Tetragonal AuCu6Zn from first principles

AuCu6Zn was built from NiCu6Zn (P4/mmm) by replacing Ni by Au.

Structure relaxed by r2SCAN in our DFT code. Relaxed separately: PBEsol (our DFT code) and the machine-learned potential MACE-MPA-0.

Computing times, on virtual CPUs of a shared AMD EPYC server
Method | k-points | One run
r2SCAN (our DFT code) | 8×8×11 | 45 s on 1 CPU
PBEsol (our DFT code) | 8×8×11 | 41 s on 1 CPU
TPSS (VASP) | 8×8×11 | not given
HSE06 (our DFT code) | 7×7×9 | 1.8 min on 8 CPUs
MACE-MPA-0 | n/a | under 1 s on 1 CPU
One run is the wall time to compute the 8-atom cell from scratch, at fixed geometry with those k-points, plus any analysis of its bands, orbitals and charges, which differs between methods.

The resistivity is only the part that phonons cause in a perfect, ordered crystal, by the Boltzmann equation with harmonic phonons and no thermal expansion. In tests, half of 74 compounds measured 1.1 to 2 times r2SCAN's value, or 1.2 to 2.1 times PBEsol's, in part from their defects. A quarter measured more, carbides often several times as much, and a few about a third less than was computed. Spin-orbit coupling is left out, and can matter with Au: in tests with Ta, W, Re, Ir and Pt, leaving it out put the resistivity 4 to 36% low. The mean over directions is the inverse of the mean conductivity, and is near a polycrystal's value.

data_AuCu6Zn
_symmetry_space_group_name_H-M 'P4/mmm'
_symmetry_Int_Tables_number 123
_cell_length_a 5.212
_cell_length_b 5.212
_cell_length_c 3.681
_cell_angle_alpha 90
_cell_angle_beta 90
_cell_angle_gamma 90
loop_
_atom_site_label
_atom_site_fract_x
_atom_site_fract_y
_atom_site_fract_z
Au1 0 0 0
Cu1 0 0.5 0
Cu2 0.2579 0.2579 0.5
Zn1 0.5 0.5 0

Formation energy (eV/atom): r2SCAN gives −0.047, PBEsol gives −0.049, MACE-MPA-0 gives −0.045
Volume per atom (Å³): r2SCAN gives 12.50, PBEsol gives 12.33, MACE-MPA-0 gives 13.07
Resistivity from phonons at 300 K (mean over directions), in μΩ cm: r2SCAN gives 3.58, PBEsol gives 3.48
Bulk modulus (GPa): PBEsol gives 162, MACE-MPA-0 gives 128

It has no band gap in r2SCAN. It has none in HSE06 either.

At 0 K, r2SCAN finds no imaginary vibration in a supercell of 128 atoms.